Trigonal Mn3Co3SO5 from first principles

This crystal was derived from MnCoS2 (P-3m1; itself made from MnTe by substitution) by replacing 83.3% of the S by O in an ordered pattern.

Method
PBEsol: plane-wave DFT (VASP), gave the structure
r2SCAN: meta-GGA DFT (GPAW), at the PBEsol geometry

Computing times, on virtual CPUs of a shared server
Method | k-points | One run
PBEsol (VASP) | 6×7×7 | not given
r2SCAN (GPAW) | 6×7×7 | 12 min on 8 CPUs
One run is the wall time to compute the 12-atom cell from scratch, at fixed geometry with those k-points, plus any analysis of its bands, orbitals and charges, which differs between methods.

A machine-learned potential finds that this structure, once disturbed, distorts and gains at least 173 meV per atom. The density of states is a broadened average over interpolated bands, and can be 20% or more from the value at the Fermi level itself. The formation energy's elemental references include antiferromagnetic fcc Mn and the S8 molecule. Bulk Mn3Co3SO5 was computed with parallel spins. At its relaxed geometry under PBEsol, one antiparallel start ends about 70 meV per magnetic atom lower, so the moment, gap and stability given are not the ground state's.

Structure
Trigonal, P31m (No. 157), with a = 5.360 Å, c = 5.015 Å
O 3c (0, 0.3593, 0.781), 2b (1/3, 2/3, 0.257)
S 1a (0, 0, 0.303)
Mn 3c (0, 0.6734, 0.979)
Co 3c (0, 0.6241, 0.467)

Properties
Formation energy (eV/atom): PBEsol gives −0.773
Spin moment per atom (μB): PBEsol gives 1.50, r2SCAN gives 1.55
Volume per atom (Å³): PBEsol gives 10.40
Density of states within 0.4 eV of E_F (states/eV per atom): PBEsol gives 0.71, r2SCAN gives 0.54

It has no band gap in PBEsol, and the states at the Fermi level are mainly Co d and Mn d. In GPAW, PBEsol gives a formation energy of −0.691 eV/atom.